Computed properties of ScCuFe2S4 (P4/mmm)

ScCuFe2S4 was modelled from ScCuCr2S4 (P4/mmm; itself made from CaFeO2 by substitution) by replacing Cr by Mn, then replacing Mn by Fe.

PBE: plane-wave DFT (VASP), gave the structure
SevenNet-0: machine-learned potential, relaxed for itself

Computing times, on virtual CPUs of a shared server
Method | k-points | One run
PBE (VASP) | 8×8×5 | 3.1 min on 2 CPUs
SevenNet-0 | n/a | under 1 s on 1 CPU
One run is the wall time to compute the 8-atom cell from scratch, at fixed geometry with those k-points, plus any analysis of its bands, orbitals and charges, which differs between methods.

A machine-learned potential finds that this structure, once disturbed, distorts and gains at least 233 meV per atom. The density of states is a broadened average over interpolated bands, and can be 20% or more from the value at the Fermi level itself. The formation energy's elemental references include the S8 molecule. The spins were started parallel, and another order may lie lower.

The crystal is tetragonal (P4/mmm). Its primitive cell in fractional coordinates:
a, b, c = 4.381, 4.381, 6.729 Å; α, β, γ = 90°, 90°, 90°
S 0 0.5 0.7462
S 0.5 0 0.7462
S 0 0.5 0.2538
S 0.5 0 0.2538
Sc 0.5 0.5 0
Fe 0 0 0.8378
Fe 0 0 0.1622
Cu 0.5 0.5 0.5

Method | Formation energy (eV/atom) | Spin moment per atom (μB) | Volume per atom (Å³) | Density of states at E_F (states/eV per atom)
PBE | −0.451 | 0.52 | 16.14 | 0.60
SevenNet-0 | −0.487 | n/a | 15.95 | n/a

It has no band gap in PBE, and the states at the Fermi level are mainly Fe d and S p.

At 0 K, SevenNet-0 finds it unstable, with imaginary vibration at the zone centre (down to 126i cm⁻¹).